Relaxed structures: Ti2MnFe

Films of Ti2MnFe with (110) faces were cut to different thicknesses. Each has the bulk's composition, and bare surfaces. The in-plane lattice was held at the bulk's, and all atoms relaxed.

Ti2MnFe (Fm-3m), spin-polarized, relaxed in r2SCAN (doubtful):
{"group": "Fm-3m", "cell": {"a": 5.92}, "sites": [["Fe", "4b", 0, 0, 0.5], ["Mn", "4a", 0, 0, 0], ["Ti", "8c", 0.25, 0.25, 0.25]]}

The (110) surface of Ti2MnFe (Fm-3m), 4.1 Å film, spin-polarized, relaxed in r2SCAN (doubtful):
8
Lattice="4.186 0 0 0 5.9199 0 0 0 15.07" pbc="T T F"
Ti 0 1.446 6.33
Ti 0 4.474 6.33
Mn 2.093 2.96 6.567
Fe 2.093 0 6.825
Fe 0 2.96 8.245
Mn 0 0 8.503
Ti 2.093 1.514 8.74
Ti 2.093 4.406 8.74

The (110) surface of Ti2MnFe (Fm-3m), 4.1 Å film, spin-polarized, relaxed in PBEsol:
8
Lattice="4.1399 0 0 0 5.8547 0 0 0 15.07" pbc="T T F"
Ti 0 1.439 6.418
Ti 0 4.416 6.418
Mn 2.07 2.927 6.667
Fe 2.07 0 6.802
Fe 0 2.927 8.268
Mn 0 0 8.403
Ti 2.07 1.488 8.652
Ti 2.07 4.367 8.652

The (110) surface of Ti2MnFe (Fm-3m), 6.2 Å film, spin-polarized, relaxed in r2SCAN (doubtful):
12
Lattice="4.186 0 0 0 5.9199 0 0 0 17.1399" pbc="T T F"
Ti 0 1.463 6.311
Ti 0 4.457 6.311
Mn 2.093 2.96 6.408
Fe 2.093 0 6.576
Mn 0 0 8.57
Ti 2.093 1.493 8.57
Fe 0 2.96 8.57
Ti 2.093 4.427 8.57
Fe 2.093 0 10.564
Mn 2.093 2.96 10.732
Ti 0 1.463 10.829
Ti 0 4.457 10.829

The (110) surface of Ti2MnFe (Fm-3m), 6.2 Å film, spin-polarized, relaxed in PBEsol:
12
Lattice="4.1399 0 0 0 5.8547 0 0 0 17.1399" pbc="T T F"
Ti 0 1.441 6.467
Mn 2.07 2.927 6.528
Ti 0 4.414 6.467
Fe 2.07 0 6.637
Mn 0 0 8.57
Ti 2.07 1.458 8.57
Fe 0 2.927 8.57
Ti 2.07 4.397 8.57
Fe 2.07 0 10.503
Mn 2.07 2.927 10.612
Ti 0 1.441 10.672
Ti 0 4.414 10.672

The (110) surface of Ti2MnFe (Fm-3m), 8.3 Å film, spin-polarized, relaxed in r2SCAN (doubtful):
16
Lattice="4.186 0 0 0 5.9199 0 0 0 19.2099" pbc="T T F"
Ti 0 1.456 6.244
Ti 0 4.464 6.244
Mn 2.093 2.96 6.363
Fe 2.093 0 6.52
Mn 0 0 8.473
Ti 2.093 1.482 8.532
Fe 0 2.96 8.48
Ti 2.093 4.438 8.532
Fe 2.093 0 10.73
Ti 0 1.478 10.678
Mn 2.093 2.96 10.737
Ti 0 4.442 10.678
Fe 0 2.96 12.69
Mn 0 0 12.847
Ti 2.093 1.504 12.966
Ti 2.093 4.416 12.966

The (110) surface of Ti2MnFe (Fm-3m), 8.3 Å film, spin-polarized, relaxed in PBEsol:
16
Lattice="4.1399 0 0 0 5.8547 0 0 0 19.2099" pbc="T T F"
Ti 0 1.435 6.481
Mn 2.07 2.927 6.536
Ti 0 4.42 6.481
Fe 2.07 0 6.645
Mn 0 0 8.543
Fe 0 2.927 8.529
Ti 2.07 1.462 8.583
Ti 2.07 4.393 8.583
Ti 0 1.466 10.626
Ti 0 4.389 10.626
Fe 2.07 0 10.681
Mn 2.07 2.927 10.667
Fe 0 2.927 12.565
Mn 0 0 12.674
Ti 2.07 1.492 12.729
Ti 2.07 4.363 12.729
